Relaxed structures: Cs2PdH4

One point defect at a time was put into Cs2PdH4: H vacancy (site 2 of 2); Pd vacancy; H interstitial. The perfect cell has 28 atoms. Its lattice was held, and the atoms relaxed.

Cs2PdH4 (P42/mnm), relaxed in HSE06 (VASP):
{"group": "P4_2/mnm", "cell": {"a": 6.211, "c": 9.034}, "sites": [["Cs", "4d", 0, 0.5, 0.25], ["H", "4e", 0, 0, 0.1825], ["H", "4f", 0.1878, 0.1878, 0], ["Pd", "2a", 0, 0, 0]]}

A neutral H vacancy (site 2 of 2) in Cs2PdH4 (P42/mnm), 28-atom cell, spin-polarized, relaxed in HSE06 (VASP):
{"group": "Imm2", "cell": {"a": 8.784, "b": 18.068, "c": 8.784}, "sites": [["Cs", "8e", 0.2468, 0.3727, 0.7498], ["Cs", "8e", 0.2485, 0.124, 0.7517], ["H", "2a", 0, 0, 0.8071], ["H", "2b", 0, 0.5, 0.1864], ["H", "2b", 0, 0.5, 0.8106], ["H", "4d", 0, 0.0924, 0.0061], ["H", "4d", 0, 0.1577, 0.4987], ["H", "4d", 0, 0.3402, 0.4997], ["H", "4d", 0, 0.4088, 0.9993], ["H", "8e", 0.1878, 0.2491, 0.4996], ["Pd", "2a", 0, 0, 0.9953], ["Pd", "2b", 0, 0.5, 0.9987], ["Pd", "4d", 0, 0.249, 0.4994]]}

A neutral H vacancy (site 2 of 2) in Cs2PdH4 (P42/mnm), 28-atom cell, spin-polarized, relaxed in PBEsol (VASP):
{"group": "Imm2", "cell": {"a": 8.629, "b": 17.538, "c": 8.629}, "sites": [["Cs", "8e", 0.248, 0.3736, 0.7496], ["Cs", "8e", 0.2492, 0.1245, 0.7514], ["H", "2a", 0, 0, 0.807], ["H", "2b", 0, 0.5, 0.1895], ["H", "2b", 0, 0.5, 0.8075], ["H", "4d", 0, 0.0947, 0.0044], ["H", "4d", 0, 0.1551, 0.4994], ["H", "4d", 0, 0.3429, 0.5], ["H", "4d", 0, 0.4061, 0.9992], ["H", "8e", 0.191, 0.2492, 0.4999], ["Pd", "2a", 0, 0, 0.9966], ["Pd", "2b", 0, 0.5, 0.9987], ["Pd", "4d", 0, 0.2491, 0.4999]]}

A neutral H vacancy (site 2 of 2) in Cs2PdH4 (P42/mnm), 28-atom cell, spin-polarized, relaxed in r2SCAN (VASP):
{"group": "Imm2", "cell": {"a": 8.77, "b": 17.833, "c": 8.77}, "sites": [["Cs", "8e", 0.2477, 0.3734, 0.7497], ["Cs", "8e", 0.249, 0.1243, 0.7514], ["H", "2a", 0, 0, 0.8079], ["H", "2b", 0, 0.5, 0.1869], ["H", "2b", 0, 0.5, 0.8105], ["H", "4d", 0, 0.0933, 0.0048], ["H", "4d", 0, 0.1567, 0.499], ["H", "4d", 0, 0.3416, 0.5], ["H", "4d", 0, 0.4075, 0.9994], ["H", "8e", 0.1881, 0.2492, 0.4998], ["Pd", "2a", 0, 0, 0.9957], ["Pd", "2b", 0, 0.5, 0.9988], ["Pd", "4d", 0, 0.2492, 0.4997]]}

A neutral H vacancy (site 2 of 2) in Cs2PdH4 (P42/mnm), 28-atom cell, spin-polarized, relaxed in LDA (SIESTA):
{"group": "Imm2", "cell": {"a": 8.468, "b": 16.986, "c": 8.468}, "sites": [["Cs", "8e", 0.2494, 0.1246, 0.7521], ["Cs", "8e", 0.2494, 0.3744, 0.7493], ["H", "2a", 0, 0, 0.8007], ["H", "2b", 0, 0.5, 0.1927], ["H", "2b", 0, 0.5, 0.8035], ["H", "4d", 0, 0.0979, 0.0045], ["H", "4d", 0, 0.1516, 0.4997], ["H", "4d", 0, 0.3455, 0.5015], ["H", "4d", 0, 0.4031, 0.9989], ["H", "8e", 0.1945, 0.2488, 0.5006], ["Pd", "2a", 0, 0, 0.9954], ["Pd", "2b", 0, 0.5, 0.9983], ["Pd", "4d", 0, 0.2487, 0.5006]]}

A neutral Pd vacancy in Cs2PdH4 (P42/mnm), 28-atom cell, relaxed in HSE06 (VASP):
27
Lattice="-6.2114 6.2114 0 -6.2114 -6.2114 0 6.2114 0 9.0339" pbc="T T T"
H -7.289 -1.058 0.029
Pd -6.118 0.114 0.011
H -6.102 0.129 1.658
H 0.144 0.164 2.066
Cs -6.139 -3.019 2.352
Cs -9.251 0.092 2.352
Cs -2.93 0.181 2.357
Cs -6.05 3.301 2.357
H -2.99 -2.97 2.776
H -2.987 3.244 3
H -1.827 -4.136 4.435
Pd -2.992 -2.972 4.429
H -4.156 -1.807 4.435
H -1.855 2.048 4.64
Pd -3.017 3.214 4.646
H -4.183 4.376 4.64
H -2.995 -2.976 6.075
H -3.043 3.189 6.298
Cs 3.201 0.157 6.67
Cs 0.137 3.221 6.67
Cs 0.046 -3.058 6.751
Cs -3.078 0.065 6.751
H -6.165 0.066 7.224
H 0.08 0.1 7.395
H -1.173 5.058 8.837
H 4.518 -1.674 9.019
H 1.263 1.283 9.03

A neutral Pd vacancy in Cs2PdH4 (P42/mnm), 28-atom cell, relaxed in PBEsol (VASP):
27
Lattice="-6.1018 6.1018 0 -6.1018 -6.1018 0 6.1018 0 8.769" pbc="T T T"
Pd -6.035 0.087 0.013
H -7.203 -1.082 0.052
H -6.003 0.119 1.656
H 0.18 0.2 2.004
Cs -2.855 0.127 2.226
Cs -5.994 3.266 2.226
Cs -6.036 -2.957 2.327
Cs -9.078 0.085 2.327
H -2.94 -2.92 2.714
H -2.978 3.144 2.851
H -1.787 -4.096 4.364
Pd -2.954 -2.935 4.363
H -4.116 -1.768 4.364
H -1.843 1.952 4.488
Pd -3.004 3.118 4.495
H -4.169 4.279 4.488
H -2.976 -2.957 6.009
H -3.024 3.098 6.146
Cs 3.103 0.093 6.51
Cs 0.073 3.122 6.51
Cs 0.029 -3.031 6.589
Cs -3.051 0.048 6.589
H -6.119 0.002 7.115
H 0.04 0.059 7.132
H -0.863 5.258 8.225
H -1.364 4.758 8.641
H 1.234 1.254 8.756

A neutral Pd vacancy in Cs2PdH4 (P42/mnm), 28-atom cell, relaxed in r2SCAN (VASP):
27
Lattice="-6.2011 6.2011 0 -6.2011 -6.2011 0 6.2011 0 8.9166" pbc="T T T"
H -7.28 -1.06 0.025
Pd -6.11 0.111 0.005
H -6.094 0.127 1.653
H 0.136 0.156 2.095
Cs -6.127 -3.017 2.311
Cs -9.238 0.094 2.311
Cs -2.93 0.176 2.309
Cs -6.045 3.291 2.309
H -2.985 -2.966 2.719
H -2.986 3.235 2.931
H -1.818 -4.128 4.379
Pd -2.983 -2.964 4.373
H -4.148 -1.799 4.379
H -1.847 2.046 4.569
Pd -3.009 3.212 4.577
H -4.175 4.373 4.569
H -2.983 -2.963 6.019
H -3.026 3.194 6.231
Cs 3.19 0.159 6.584
Cs 0.139 3.21 6.584
Cs 0.057 -3.046 6.667
Cs -3.066 0.077 6.667
H -6.159 0.061 7.183
H 0.077 0.096 7.272
H -1.179 5.042 8.72
H 4.502 -1.679 8.906
H 1.26 1.28 8.907

A neutral H interstitial in Cs2PdH4 (P42/mnm), 28-atom cell, spin-polarized, relaxed in HSE06 (VASP):
{"group": "Imm2", "cell": {"a": 8.784, "b": 18.068, "c": 8.784}, "sites": [["Cs", "8e", 0.2479, 0.1271, 0.2485], ["Cs", "8e", 0.2486, 0.3763, 0.2415], ["H", "2b", 0, 0.5, 0.3038], ["H", "4c", 0.1867, 0.5, 0.4996], ["H", "4c", 0.1877, 0, 0.492], ["H", "4d", 0, 0.0912, 0.4929], ["H", "4d", 0, 0.1574, 0.9944], ["H", "4d", 0, 0.2485, 0.8062], ["H", "4d", 0, 0.2496, 0.1819], ["H", "4d", 0, 0.3398, 0.9927], ["H", "4d", 0, 0.4093, 0.4992], ["Pd", "2a", 0, 0, 0.4923], ["Pd", "2b", 0, 0.5, 0.4925], ["Pd", "4d", 0, 0.2487, 0.9938]]}

A neutral H interstitial in Cs2PdH4 (P42/mnm), 28-atom cell, spin-polarized, relaxed in PBEsol (VASP):
{"group": "Imm2", "cell": {"a": 8.629, "b": 17.538, "c": 8.629}, "sites": [["Cs", "8e", 0.2481, 0.3733, 0.2483], ["Cs", "8e", 0.2499, 0.1245, 0.2417], ["H", "2a", 0, 0, 0.3006], ["H", "4c", 0.1903, 0, 0.4983], ["H", "4c", 0.1908, 0.5, 0.4928], ["H", "4d", 0, 0.0936, 0.4978], ["H", "4d", 0, 0.157, 0.9939], ["H", "4d", 0, 0.25, 0.1856], ["H", "4d", 0, 0.2506, 0.8037], ["H", "4d", 0, 0.3448, 0.9948], ["H", "4d", 0, 0.4061, 0.4933], ["Pd", "2a", 0, 0, 0.4918], ["Pd", "2b", 0, 0.5, 0.4929], ["Pd", "4d", 0, 0.2507, 0.9945]]}

A neutral H interstitial in Cs2PdH4 (P42/mnm), 28-atom cell, spin-polarized, relaxed in r2SCAN (VASP):
{"group": "Imm2", "cell": {"a": 8.77, "b": 17.833, "c": 8.77}, "sites": [["Cs", "8e", 0.248, 0.3731, 0.2483], ["Cs", "8e", 0.2496, 0.1242, 0.2416], ["H", "2a", 0, 0, 0.3029], ["H", "4c", 0.1873, 0, 0.499], ["H", "4c", 0.188, 0.5, 0.4924], ["H", "4d", 0, 0.092, 0.4985], ["H", "4d", 0, 0.1586, 0.9933], ["H", "4d", 0, 0.2501, 0.1824], ["H", "4d", 0, 0.251, 0.8061], ["H", "4d", 0, 0.3435, 0.9946], ["H", "4d", 0, 0.4076, 0.4931], ["Pd", "2a", 0, 0, 0.4921], ["Pd", "2b", 0, 0.5, 0.4926], ["Pd", "4d", 0, 0.2509, 0.9941]]}

A neutral H interstitial in Cs2PdH4 (P42/mnm), 28-atom cell, spin-polarized, relaxed in LDA (SIESTA):
{"group": "Imm2", "cell": {"a": 8.468, "b": 16.986, "c": 8.468}, "sites": [["Cs", "8e", 0.2482, 0.1265, 0.2479], ["Cs", "8e", 0.249, 0.1249, 0.7422], ["H", "2b", 0, 0.5, 0.2944], ["H", "4c", 0.194, 0.5, 0.4981], ["H", "4c", 0.1944, 0, 0.4932], ["H", "4d", 0, 0.0969, 0.4934], ["H", "4d", 0, 0.1527, 0.9951], ["H", "4d", 0, 0.2502, 0.8008], ["H", "4d", 0, 0.2503, 0.1898], ["H", "4d", 0, 0.3465, 0.9949], ["H", "4d", 0, 0.4034, 0.4973], ["Pd", "2a", 0, 0, 0.4931], ["Pd", "2b", 0, 0.5, 0.4908], ["Pd", "4d", 0, 0.2498, 0.9952]]}
